Relaxed structures: CaCrO4

In CaCrO4, a fraction x of the Ca atoms was replaced by Sr. Every composition used one cell of 12 atoms with 2 of these sites, and the atoms and the lattice relaxed.

CaCrO4 (Imma), relaxed in HSE06 (VASP):
{"group": "Imma", "cell": {"a": 5.718, "b": 7.585, "c": 7.885}, "sites": [["Ca", "4a", 0, 0, 0], ["Cr", "4e", 0, 0.25, 0.41], ["O", "8h", 0, 0.0762, 0.2928], ["O", "8i", 0.2424, 0.25, 0.5244]]}

SrCaCr2O8 (C2/m), relaxed in PBEsol (Quantum ESPRESSO):
{"group": "C2/m", "cell": {"a": 10.517, "b": 5.621, "c": 7.719, "beta": 131.44}, "sites": [["Ca", "2c", 0, 0, 0.5], ["Cr", "4i", 0.2483, 0.5, 0.6711], ["O", "4i", 0.0673, 0, 0.261], ["O", "4i", 0.0944, 0.5, 0.3924], ["O", "8j", 0.2328, 0.2537, 0.7746], ["Sr", "2b", 0, 0.5, 0]]}

SrCaCr2O8 (C2/m), relaxed in r2SCAN (VASP):
{"group": "C2/m", "cell": {"a": 10.462, "b": 5.635, "c": 7.665, "beta": 130.24}, "sites": [["Ca", "2c", 0, 0, 0.5], ["Cr", "4i", 0.2493, 0.5, 0.6772], ["O", "4i", 0.0644, 0, 0.2523], ["O", "4i", 0.1003, 0.5, 0.3992], ["O", "8j", 0.2305, 0.2531, 0.7787], ["Sr", "2b", 0, 0.5, 0]]}

SrCrO4 (Imma), relaxed in PBEsol (Quantum ESPRESSO):
{"group": "Imma", "cell": {"a": 5.607, "b": 8.226, "c": 7.76}, "sites": [["Cr", "4e", 0, 0.25, 0.4294], ["O", "8h", 0, 0.0852, 0.3113], ["O", "8i", 0.2451, 0.25, 0.5481], ["Sr", "4a", 0, 0, 0]]}

SrCrO4 (Imma), relaxed in r2SCAN (VASP):
{"group": "Imma", "cell": {"a": 5.629, "b": 8.332, "c": 7.749}, "sites": [["Cr", "4e", 0, 0.25, 0.433], ["O", "8h", 0, 0.0858, 0.3142], ["O", "8i", 0.2455, 0.25, 0.5521], ["Sr", "4a", 0, 0, 0]]}
